Cu2TlInS4 (I-4)

This crystal was derived from Cu2TlInSe4 (I-4; itself made from CuInSe2 by substitution) by replacing Se by S.

We optimised the atoms and lattice with plane-wave PBE in GPAW, keeping the symmetry. For comparison we relaxed it with the machine-learned potential PET-OMat-S.

Computing times, on virtual CPUs of a shared server
Method | k-points | One run
PBE (GPAW) | 6×6×6 | 3.4 min on 2 CPUs
mBJ (VASP) | 6×6×6 | not given
PET-OMat-S | n/a | under 1 s on 1 CPU
One run is the wall time to compute the 8-atom cell from scratch, at fixed geometry with those k-points, plus any analysis of its bands, orbitals and charges, which differs between methods.

The formation energy's elemental references include the S8 molecule.

Property | PBE | PET-OMat-S
Formation energy (eV/atom) | −0.373 | −0.363
Volume per atom (Å³) | 22.45 | 22.33
Bulk modulus (GPa) | n/a | 59

It has no band gap in PBE.

At 0 K, PET-OMat-S finds no imaginary vibration in a supercell of 64 atoms.

The crystal is tetragonal, I-4 (No. 82), with a = 5.630 Å, c = 11.334 Å. Its sites are Cu 2a (0, 0, 0), 2c (0, 1/2, 1/4); S 8g (0.242, 0.287, 0.3783); In 2b (0, 0, 1/2); Tl 2d (1/2, 0, 1/4). Tl has 4 S at 2.61 Å; In has 4 S at 2.52 Å; Cu has 4 S at 2.33 Å.